Crystal record: Zr4Ta3TiGe4 (I-42m)

Zr4Ta3TiGe4 was built from ZrTiGe (P4/nmm) by replacing 75% of the Ti by Nb in an ordered pattern, then replacing Nb by Ta.

How was it computed?
Our DFT code relaxed the cell in r2SCAN, with our DFT code's soft PAW datasets, plane waves to 500 eV, Gaussian smearing of 0.1 eV. A copy was also relaxed with the hybrid HSE06 (our DFT code) and PBEsol (our DFT code).

Computing times, on virtual CPUs of a shared AMD EPYC server
Method | k-points | One run
r2SCAN (our DFT code) | 6×6×6 | 90 s on 1 CPU
PBEsol (our DFT code) | 6×6×6 | 64 s on 1 CPU
MS-B86bl (VASP) | 6×6×6 | not given
r2SCAN+SOC (our DFT code) | 6×6×6 | 2.1 min on 2 CPUs
HSE06 (our DFT code) | 6×6×6 | 2.5 min on 8 CPUs
PBEsol+DMFT (w2dynamics) | 6×6×6 | not given
One run is the wall time to compute the 12-atom cell from scratch, at fixed geometry with those k-points, plus any analysis of its bands, orbitals and charges, which differs between methods. DMFT's k-points and times are for primitive cells, which can have fewer atoms, and one run covers its bands and all the iterations of its loop.

HSE06 tends to make a metal's bands too wide and its moments too large, so a GGA is often nearer to measurement. The density of states is a broadened average over interpolated bands, and can be 20% or more from the value at the Fermi level itself.

What does the calculation predict?
Formation energy (eV/atom): r2SCAN gives −0.734, HSE06 gives −0.772, PBEsol gives −0.723
Volume per atom (Å³): r2SCAN gives 18.50, HSE06 gives 18.41, PBEsol gives 18.06
Bulk modulus (GPa): HSE06 gives 157, PBEsol gives 158
Density of states within 0.4 eV of E_F (states/eV per atom): r2SCAN gives 0.49, HSE06 gives 0.39, PBEsol gives 0.53
Shear modulus (GPa): HSE06 gives 83, PBEsol gives 71
Debye temperature from elasticity (K): HSE06 gives 373, PBEsol gives 346

It has no band gap in r2SCAN, and the states at the Fermi level are mainly Zr d and Ta d. It has none in HSE06 either. Dynamical mean-field theory (PBEsol+DMFT in w2dynamics; U = 3.7 eV and J = 0.57 eV on Ti d) describes the paramagnet at 600 K. Such results depend on U and J. The paramagnet is a Fermi liquid. It has a mass enhancement of 1.0 and no large unscreened d moment.

What is known of its stability?
At 0 K, r2SCAN finds no imaginary vibration at the zone centre, though the machine-learned potential PET-MAD-S 1.6 finds almost no stiffness against one strain.

Where are the atoms?
data_Zr4Ta3TiGe4
_symmetry_space_group_name_H-M 'I-42m'
_symmetry_Int_Tables_number 121
_cell_length_a 5.434
_cell_length_b 5.434
_cell_length_c 15.037
_cell_angle_alpha 90
_cell_angle_beta 90
_cell_angle_gamma 90
loop_
_atom_site_label
_atom_site_fract_x
_atom_site_fract_y
_atom_site_fract_z
Ti1 0 0 0
Ta1 0 0 0.5
Ta2 0 0.5 0
Ge1 0.2478 0.2478 0.1305
Zr1 0.249 0.249 0.3196